Tb2NiCd8 (P4/mmm)

The starting structure is that of Ce2PtIn8 (P4/mmm), with Ce replaced by Tb, Pt replaced by Ni, and In replaced by Cd.

Method
VASP relaxed the atoms and the lattice in PBE, with PBE PAW potentials (Ni_pv, Cd, Tb_3), a 520 eV cutoff, Gaussian smearing of 0.1 eV and 6×6×2 k-points along the computed cell's own vectors. The spins are collinear and spin–orbit coupling is left out, so no moment has an orbital part. An atom's moment is the part within a sphere round it, so the atoms' moments needn't add up to the cell's.

Computing times, on virtual CPUs of a shared server
Method | k-points | Work | Runs | Total CPU time
PBE (VASP) | 6×6×2 | 1 cell of 11 atoms, relaxed | 10 | 9.1 h
A total includes any relaxation, mostly from another method's geometry, and further runs for band edges, spin states, other properties or references, whose cells and meshes can differ.

The 4f electrons of Tb are frozen in the core, as in Tb³⁺, so no computed moment includes theirs. By Hund's rules the free ion has 9 μB, from spin and orbit together, and a crystal's field can lower that. The PBE formation energy is against the pure elements, each relaxed by the same method, and has no fitted corrections. In a test on known compounds, such values lay typically 0.05 eV per atom from measured enthalpies, and over 0.18 in one case of ten. It doesn't show whether the crystal is stable against other compounds.

Results
Property | Method and value
Net spin moment of the 11-atom cell, without the 4f electrons of Tb | PBE gives 0.00 μB
Formation energy | PBE gives −0.184 eV/atom
Volume | PBE gives 23.19 Å³ per atom

In PBE the state given has no atom with a moment of 0.1 μB or more, and no gap or one of under 0.1 eV. Its spins started with sizes of 1.5 μB on Ni. The crystal was first relaxed from a start with parallel spins, and two other patterns of signs were then tried at that geometry. Both ended with much the same moments as the first. An order that wasn't tried may lie lower. The relaxation kept the symmetry of the atoms and their starting spins. Any distortions of under 0.02 Å were then averaged out.

Structure
The crystal is tetragonal (P4/mmm). Its 11-atom cell in fractional coordinates:
a, b, c = 4.687, 4.687, 11.61 Å; α, β, γ = 90°, 90°, 90°
Ni 0 0 0
Cd 0.5 0 0.8775
Cd 0 0.5 0.8775
Cd 0.5 0 0.1225
Cd 0 0.5 0.1225
Cd 0.5 0 0.5
Cd 0 0.5 0.5
Cd 0.5 0.5 0.6873
Cd 0.5 0.5 0.3127
Tb 0 0 0.6954
Tb 0 0 0.3046

Spin moments in μB, without the 4f electrons of Tb, in the same order of atoms:
PBE: 0.00 0.00 0.00 0.00 0.00 0.00 0.00 0.00 0.00 0.00 0.00